Relaxed structures: CoCu3

The amount of Au in CoCu3 was varied, by putting it in place of one Cu atom (next to 2 Co and 10 Cu) in cells of 32, 16 and 8 atoms. In each cell the atoms and the lattice relaxed.

Au substituting for Cu (next to 2 Co and 10 Cu) in CoCu3 (Cmcm), 4.17% Au, spin-polarized, relaxed in PBEsol:
{"group": "Imm2", "cell": {"a": 7.276, "b": 14.084, "c": 7.079}, "sites": [["Au", "2b", 0, 0.5, 0.8709], ["Co", "2a", 0, 0, 0.3934], ["Co", "2b", 0, 0.5, 0.3927], ["Co", "4d", 0, 0.1254, 0.6098], ["Co", "4d", 0, 0.2493, 0.3916], ["Co", "4d", 0, 0.3731, 0.6011], ["Cu", "2a", 0, 0, 0.8705], ["Cu", "4c", 0.2388, 0, 0.1215], ["Cu", "4c", 0.25, 0, 0.6329], ["Cu", "4d", 0, 0.126, 0.1276], ["Cu", "4d", 0, 0.2511, 0.8703], ["Cu", "4d", 0, 0.3724, 0.1363], ["Cu", "8e", 0.2438, 0.1261, 0.873], ["Cu", "8e", 0.246, 0.25, 0.1267], ["Cu", "8e", 0.2482, 0.1273, 0.373]]}

Au substituting for Cu (next to 2 Co and 10 Cu) in CoCu3 (Cmcm), 8.33% Au, spin-polarized, relaxed in PBEsol:
16
Lattice="-3.6597 3.5671 -3.5362 3.6597 -3.5671 -3.5362 -3.6597 -3.5671 -3.5362" pbc="T T T"
Cu -1.827 -2.661 -7.991
Cu 0 -6.211 -6.188
Cu -1.829 -4.497 -6.188
Co 0 -2.792 -6.188
Au -3.66 -2.646 -6.188
Cu -5.559 -0.879 -6.188
Cu -1.76 -0.879 -6.188
Co -3.66 0.761 -6.188
Cu -1.833 0.906 -4.455
Co 0 -4.302 -4.445
Cu -1.827 -2.661 -4.386
Cu 1.827 -2.661 -4.386
Cu 0 -0.959 -4.447
Co -3.66 -0.735 -4.396
Cu -3.66 2.608 -4.394
Cu -1.831 -0.93 -2.652

Au substituting for Cu (next to 2 Co and 10 Cu) in CoCu3 (Cmcm), 16.7% Au, spin-polarized, relaxed in PBEsol:
8
Lattice="0 0 3.5154 3.7385 -3.6281 0 3.7385 3.6281 0" pbc="T T T"
Au 3.739 -2.693 0.879
Cu 1.838 -0.916 0.879
Cu 5.639 -0.916 0.879
Co 3.739 0.783 0.879
Co 3.739 -0.716 2.637
Cu 1.915 0.921 2.637
Cu 5.562 0.921 2.637
Cu 3.739 2.616 2.637
